Orthorhombic Hf2Nb3RuN6 from first principles

This crystal was built from Hf2Nb3MoN6 (Amm2; itself made from NbN by substitution) by replacing Mo by Ru.

How was it computed?
Our DFT code relaxed the cell in r2SCAN, with our DFT code's soft PAW datasets, plane waves to 500 eV, Gaussian smearing of 0.1 eV. A copy was also relaxed with the hybrid HSE06 (our DFT code), PBEsol (our DFT code) and the machine-learned potential SevenNet-0.

Computing times, on virtual CPUs of a shared AMD EPYC server
Method | k-points | One run
r2SCAN (our DFT code) | 10×6×10 | 3.5 min on 1 CPU
r2SCAN (VASP) | 10×6×10 | not given
PBEsol (our DFT code) | 10×6×10 | 2.2 min on 1 CPU
HSE06 (our DFT code) | 10×6×10 | 85 s on 16 CPUs
SevenNet-0 | n/a | under 1 s on 1 CPU
One run is the wall time to compute the 12-atom cell from scratch, at fixed geometry with those k-points, plus any analysis of its bands, orbitals and charges, which differs between methods.

A machine-learned potential finds that this structure, once disturbed, distorts and gains at least 90 meV per atom. HSE06 tends to make a metal's bands too wide and its moments too large, so a GGA is often nearer to measurement. The density of states is a broadened average over interpolated bands, and can be 20% or more from the value at the Fermi level itself.

Where are the atoms?
The crystal is orthorhombic (Amm2). Its primitive cell in fractional coordinates:
a, b, c = 3.035, 5.471, 8.14 Å; α, β, γ = 90°, 100.74°, 90°
N 0.9895 0.2387 0.9791
N 0.9895 0.7613 0.9791
N 0.6704 0.2474 0.3407
N 0.6704 0.7526 0.3407
N 0.3313 0.2557 0.6626
N 0.3313 0.7443 0.6626
Nb 0.2254 0.5 0.4508
Nb 0.4393 0 0.8786
Nb 0.8957 0.5 0.7914
Ru 0.5779 0.5 0.1559
Hf 0.1017 0 0.2034
Hf 0.7776 0 0.5552

What does the calculation predict?
Property | Method and value
Formation energy (eV/atom) | r2SCAN gives −1.088, HSE06 gives −1.001, PBEsol gives −1.094, SevenNet-0 gives −1.007
Volume per atom (Å³) | r2SCAN gives 11.06, HSE06 gives 10.93, PBEsol gives 10.82, SevenNet-0 gives 11.13
Density of states within 0.4 eV of E_F (states/eV per atom) | r2SCAN gives 0.39, HSE06 gives 0.29, PBEsol gives 0.42

It has no band gap in r2SCAN. It has none in HSE06 either.

What is known of its stability?
At 0 K, SevenNet-0 finds it unstable, with imaginary vibration at the zone centre (down to 79i cm⁻¹).